Relaxed structures: In3P2Sb

Shear strain was applied to In3P2Sb between [010] and [100]. The strain is the decrease of the right angle between them, in hundredths of a radian. Indices refer to the conventional cell of the ordered crystal (Imm2). On the cubic axes of the simpler crystal in which P and Sb aren't told apart, [010] is of the type <110> and [100] is of the type <110>. Only the atoms relaxed in the strained cells.

In3P2Sb (Imm2), +2.25% shear strain between [010] and [100], relaxed in PBEsol (VASP):
{"group": "C2", "cell": {"a": 13.521, "b": 6.087, "c": 4.301, "beta": 107.25}, "sites": [["In", "2b", 0, 0.2836, 0.5], ["In", "4c", 0.1787, 0.7339, 0.1793], ["P", "4c", 0.1691, 0.5011, 0.67], ["Sb", "2a", 0, 0.9965, 0]]}

In3P2Sb (Imm2), +4.5% shear strain between [010] and [100], relaxed in PBEsol (VASP):
{"group": "C2", "cell": {"a": 13.431, "b": 6.087, "c": 4.302, "beta": 106.08}, "sites": [["In", "2b", 0, 0.2835, 0.5], ["In", "4c", 0.1787, 0.7339, 0.1798], ["P", "4c", 0.1691, 0.5011, 0.6708], ["Sb", "2a", 0, 0.9965, 0]]}

In3P2Sb (Imm2), +6.75% shear strain between [010] and [100], relaxed in PBEsol (VASP):
{"group": "C2", "cell": {"a": 13.342, "b": 6.087, "c": 4.303, "beta": 104.9}, "sites": [["In", "2b", 0, 0.2835, 0.5], ["In", "4c", 0.1788, 0.7339, 0.1804], ["P", "4c", 0.1691, 0.5011, 0.6716], ["Sb", "2a", 0, 0.9964, 0]]}
